Relaxed structures: PtPd3Ni4Si8

In PtPd3Ni4Si8, one Ni atom in 8 (10-fold site) was replaced by Al or Co. All runs used one cell of 32 atoms, in which the atoms and the lattice relaxed.

PtPd3Ni4Si8 (Pm), relaxed in r2SCAN:
{"group": "Pm", "cell": {"a": 5.346, "b": 6.833, "c": 5.847, "beta": 90.03}, "sites": [["Ni", "2c", 0.006, 0.2503, 0.8034], ["Ni", "2c", 0.5054, 0.2502, 0.6967], ["Pd", "1a", 0.4983, 0, 0.3162], ["Pd", "1a", 0.998, 0, 0.1822], ["Pd", "1b", 0.4991, 0.5, 0.319], ["Pt", "1b", 0.9995, 0.5, 0.1843], ["Si", "1a", 0.321, 0, 0.8992], ["Si", "1a", 0.82, 0, 0.6011], ["Si", "1b", 0.3197, 0.5, 0.8989], ["Si", "1b", 0.8212, 0.5, 0.5998], ["Si", "2c", 0.174, 0.2489, 0.4418], ["Si", "2c", 0.6762, 0.251, 0.0578]]}

PtPd3Ni4Si8 (Pm), relaxed in PBEsol:
{"group": "Pm", "cell": {"a": 5.326, "b": 6.83, "c": 5.804, "beta": 90.02}, "sites": [["Ni", "2c", 0.0081, 0.2501, 0.8054], ["Ni", "2c", 0.5079, 0.25, 0.6946], ["Pd", "1a", 0.4966, 0, 0.3176], ["Pd", "1a", 0.9963, 0, 0.181], ["Pd", "1b", 0.4974, 0.5, 0.3199], ["Pt", "1b", 0.9981, 0.5, 0.183], ["Si", "1a", 0.3203, 0, 0.8969], ["Si", "1a", 0.8197, 0, 0.6034], ["Si", "1b", 0.3198, 0.5, 0.8958], ["Si", "1b", 0.8205, 0.5, 0.6027], ["Si", "2c", 0.1741, 0.2487, 0.4399], ["Si", "2c", 0.6756, 0.2506, 0.0599]]}

PtPd3Ni4Si8 (Pm), relaxed in HSE06:
{"group": "Pm", "cell": {"a": 5.357, "b": 6.786, "c": 5.822, "beta": 90.02}, "sites": [["Ni", "2c", 0.0063, 0.2503, 0.804], ["Ni", "2c", 0.506, 0.2501, 0.6964], ["Pd", "1a", 0.4982, 0, 0.3177], ["Pd", "1a", 0.998, 0, 0.1811], ["Pd", "1b", 0.4988, 0.5, 0.3197], ["Pt", "1b", 0.9993, 0.5, 0.1829], ["Si", "1a", 0.3202, 0, 0.8985], ["Si", "1a", 0.8191, 0, 0.6023], ["Si", "1b", 0.3185, 0.5, 0.8973], ["Si", "1b", 0.8205, 0.5, 0.6002], ["Si", "2c", 0.1747, 0.2489, 0.4413], ["Si", "2c", 0.6768, 0.2507, 0.0585]]}

Al substituting for Ni (10-fold site) in PtPd3Ni4Si8 (Pm), 1 in 8, relaxed in r2SCAN:
32
Lattice="-5.3808 0.0025 -5.8693 5.4082 0.0028 -5.8946 5.3943 -6.8663 -0.0097" pbc="T T T"
Pd 0.004 0.001 -10.673
Pd 2.706 -3.46 -9.851
Si 6.391 -5.107 -9.166
Si 0.955 -1.71 -9.149
Si 4.561 -6.739 -8.302
Si 4.424 -3.433 -8.219
Ni 2.76 -5.175 -7.669
Ni 2.716 -1.716 -7.66
Ni -0.06 -1.715 -7.078
Ni 5.477 -1.726 -7.08
Ni 0.057 -5.19 -7.022
Ni 5.456 -5.1 -7.031
Si 7.126 -6.846 -6.507
Si 1.721 -3.446 -6.498
Si 1.755 -6.792 -6.369
Si 7.156 -3.492 -6.382
Si 9.046 -5.167 -5.564
Si 3.647 -5.113 -5.55
Si 3.682 -1.723 -5.591
Si -1.735 -1.731 -5.439
Pd 5.378 -6.814 -4.851
Pt -0.003 -3.475 -4.826
Pt 5.392 -3.434 -4.792
Pd 2.687 -6.844 -3.994
Pd 2.702 -3.352 -4.011
Pd 2.699 -0.065 -4.043
Si 0.771 -1.699 -3.387
Si 6.374 -5.202 -3.281
Si 4.544 -3.55 -2.423
Si -0.995 -0.008 -2.315
Al 2.786 -1.702 -1.899
Ni 2.748 -5.119 -1.79

Al substituting for Ni (10-fold site) in PtPd3Ni4Si8 (Pm), 1 in 8, relaxed in PBEsol:
32
Lattice="-5.3632 0.0022 -5.8216 5.3903 0.002 -5.8465 5.3768 -6.8627 -0.01" pbc="T T T"
Pd -0.008 -0.001 -10.592
Pd 2.688 -3.461 -9.765
Si 6.372 -5.103 -9.103
Si 0.953 -1.708 -9.086
Si 4.548 -6.728 -8.223
Si 4.404 -3.43 -8.133
Ni 2.763 -5.181 -7.618
Ni 2.72 -1.714 -7.614
Ni 0.069 -5.193 -6.952
Ni 5.451 -5.095 -6.96
Ni -0.048 -1.713 -7.008
Ni 5.473 -1.723 -7.006
Si 7.097 -6.845 -6.473
Si 1.714 -3.445 -6.469
Si 1.742 -6.798 -6.33
Si 7.128 -3.484 -6.348
Si 9.013 -5.167 -5.504
Si 3.632 -5.113 -5.491
Si 3.665 -1.72 -5.535
Si -1.73 -1.726 -5.376
Pd 5.35 -6.811 -4.823
Pt -0.01 -3.476 -4.799
Pt 5.365 -3.43 -4.759
Pd 2.67 -6.837 -3.952
Pd 2.683 -3.351 -3.973
Pd 2.679 -0.066 -4
Si 0.768 -1.699 -3.369
Si 6.355 -5.204 -3.268
Si 4.53 -3.555 -2.388
Si -0.994 -0.008 -2.28
Al 2.798 -1.701 -1.9
Ni 2.752 -5.112 -1.786

Al substituting for Ni (10-fold site) in PtPd3Ni4Si8 (Pm), 1 in 8, relaxed in HSE06:
32
Lattice="-5.4017 0.0029 -5.8405 5.4274 0.004 -5.8639 5.4138 -6.8163 -0.0078" pbc="T T T"
Pd 0.003 -0.003 -10.624
Pd 2.713 -3.432 -9.793
Si 6.423 -5.064 -9.124
Si 0.958 -1.698 -9.096
Si 4.576 -6.68 -8.256
Si 4.435 -3.404 -8.171
Ni 2.771 -5.131 -7.633
Ni 2.729 -1.702 -7.628
Ni 0.056 -5.158 -6.982
Ni 5.477 -5.056 -6.991
Ni -0.07 -1.701 -7.035
Ni 5.504 -1.714 -7.036
Si 7.142 -6.798 -6.482
Si 1.713 -3.417 -6.48
Si 1.764 -6.733 -6.33
Si 7.183 -3.472 -6.346
Si 3.699 -1.708 -5.566
Si 3.662 -5.072 -5.516
Si 9.083 -5.135 -5.53
Si -1.744 -1.718 -5.4
Pd 5.395 -6.759 -4.834
Pt -0.006 -3.451 -4.811
Pt 5.41 -3.405 -4.773
Pd 2.695 -6.799 -3.962
Pd 2.709 -3.317 -3.987
Pd 2.709 -0.07 -4.017
Si 0.77 -1.684 -3.376
Si 6.405 -5.168 -3.268
Si 4.558 -3.532 -2.411
Si -1.005 -0.013 -2.292
Al 2.796 -1.685 -1.891
Ni 2.76 -5.086 -1.785

Co substituting for Ni (10-fold site) in PtPd3Ni4Si8 (Pm), 1 in 8, relaxed in r2SCAN:
32
Lattice="-5.369 -0.0005 -5.886 5.368 0.0003 -5.8851 5.368 -6.7399 0.0003" pbc="T T T"
Pd -0.001 -0.006 -10.705
Pd 2.68 -3.372 -9.897
Si 6.294 -5.071 -9.165
Si 0.944 -1.675 -9.162
Si 4.409 -3.371 -8.254
Si -1.004 -0.021 -8.234
Ni 2.706 -5.033 -7.669
Ni 2.716 -1.688 -7.67
Ni 5.397 -5.066 -7.048
Ni 0.031 -5.042 -7.048
Ni 0.029 -1.685 -7.041
Ni 5.403 -1.683 -7.042
Si 1.714 -3.36 -6.453
Si 7.094 -3.361 -6.479
Si -3.63 -0.011 -6.484
Si 1.721 -0.008 -6.456
Si 3.64 -5.054 -5.56
Si 9.008 -5.046 -5.559
Si -1.761 -1.692 -5.576
Si 3.635 -1.691 -5.552
Pt 5.374 -3.362 -4.805
Pt -0.006 -3.348 -4.791
Pd -0.012 -0.025 -4.803
Pd 2.678 -6.737 -4.03
Pd 8.046 -6.72 -4.032
Pd 2.68 -3.395 -4.015
Si 6.295 -5.057 -3.28
Si 0.974 -1.678 -3.25
Si 4.4 -6.736 -2.361
Si 4.376 -3.349 -2.356
Ni 2.705 -5.069 -1.783
Co 2.708 -1.692 -1.771

Co substituting for Ni (10-fold site) in PtPd3Ni4Si8 (Pm), 1 in 8, relaxed in PBEsol:
32
Lattice="-5.3578 -0.0004 -5.8503 5.356 0.0003 -5.8486 5.3564 -6.7215 0.0008" pbc="T T T"
Pd -0.01 -0.006 -10.645
Pd 2.666 -3.364 -9.832
Si 6.28 -5.058 -9.116
Si 0.943 -1.669 -9.112
Si 4.395 -3.362 -8.191
Si -1.004 -0.023 -8.174
Ni 2.712 -5.021 -7.634
Ni 2.722 -1.682 -7.635
Ni 5.396 -5.055 -6.993
Ni 0.041 -5.028 -6.993
Ni 0.041 -1.679 -6.986
Ni 5.398 -1.677 -6.987
Si 7.075 -3.352 -6.454
Si -3.631 -0.01 -6.455
Si 1.71 -3.352 -6.427
Si 1.713 -0.007 -6.425
Si 3.631 -5.044 -5.517
Si 8.987 -5.033 -5.516
Si -1.759 -1.684 -5.534
Si 3.623 -1.684 -5.506
Pt 5.356 -3.353 -4.782
Pt -0.013 -3.337 -4.768
Pd -0.02 -0.026 -4.779
Pd 2.664 -6.719 -3.998
Pd 8.02 -6.699 -4
Pd 2.666 -3.387 -3.987
Si 6.282 -5.044 -3.267
Si 0.973 -1.672 -3.238
Si 4.389 -6.717 -2.337
Si 4.361 -3.338 -2.328
Ni 2.711 -5.056 -1.785
Co 2.711 -1.686 -1.771

Co substituting for Ni (10-fold site) in PtPd3Ni4Si8 (Pm), 1 in 8, relaxed in HSE06:
32
Lattice="-5.3836 -0.0005 -5.8672 5.3827 0.0002 -5.8664 5.3827 -6.6793 0.0002" pbc="T T T"
Pd 0.002 -0.01 -10.677
Pd 2.687 -3.341 -9.865
Si 6.314 -5.028 -9.138
Si 0.952 -1.659 -9.129
Si 4.42 -3.339 -8.229
Si -1.02 -0.019 -8.2
Ni 2.715 -4.976 -7.645
Ni 2.73 -1.672 -7.647
Ni 0.034 -4.995 -7.023
Ni 5.413 -5.022 -7.023
Ni 0.016 -1.669 -7.018
Ni 5.431 -1.668 -7.017
Si 7.109 -3.337 -6.469
Si -3.642 -0.005 -6.47
Si 1.708 -3.32 -6.436
Si 1.718 -0.016 -6.434
Si -1.771 -1.675 -5.562
Si 3.657 -5.011 -5.541
Si 9.039 -5.002 -5.54
Si 3.65 -1.674 -5.533
Pt -0.009 -3.31 -4.781
Pt 5.39 -3.327 -4.798
Pd -0.012 -0.033 -4.789
Pd 2.686 -6.678 -4.012
Pd 8.069 -6.654 -4.01
Pd 2.687 -3.371 -3.997
Si 6.316 -5.01 -3.272
Si 0.991 -1.664 -3.235
Si 4.41 -6.676 -2.35
Si 4.377 -3.321 -2.347
Ni 2.714 -5.035 -1.778
Co 2.716 -1.677 -1.768
